Relaxed structures: NbSeSBr2

Sheets with different numbers of (001) layers were taken from layered NbSeSBr2, stacked as in the bulk. Indices refer to the conventional cell of the ordered crystal (P-1). Each sheet stands free in vacuum, and its atoms and in-plane lattice relaxed.

A sheet of NbSeSBr2 (P-1), 1 layer, relaxed in PBE+D3(BJ) (GPAW):
10
Lattice="6.5585 -0.0057 0 -3.2743 5.7352 0 0 0 17.3856" pbc="T T F"
Se 6.36 -0.006 6.503
Br 2.067 2.346 7.149
Br -1.211 3.386 7.149
S 4.7 -0.004 7.903
Nb 0.001 1.445 8.693
Nb 3.283 4.285 8.693
S 1.858 -0.002 9.483
Br 4.496 2.344 10.237
Br 1.217 3.384 10.237
Se 0.199 0 10.882

A sheet of NbSeSBr2 (P-1), 2 layers, relaxed in PBE+D3(BJ) (GPAW):
20
Lattice="6.5607 -0.0028 0 -3.2728 5.7351 0 0 0 23.9392" pbc="T T F"
Se 3.085 5.73 6.477
Br 2.063 2.341 7.127
Br -1.213 3.382 7.123
S 1.425 5.727 7.876
Nb -0.006 1.438 8.668
Nb 3.286 4.285 8.664
S -1.421 5.729 9.46
Br 4.481 2.335 10.2
Br 1.221 3.378 10.205
Se -3.081 5.729 10.86
Se -0.577 4.156 13.079
Br 4.954 0.769 13.734
Br 1.694 1.812 13.739
S -2.237 4.155 14.479
Nb -0.38 2.712 15.271
Nb -0.384 5.597 15.275
S 1.477 4.155 16.063
Br 0.827 0.768 16.816
Br 4.112 1.806 16.812
Se -0.183 4.152 17.462
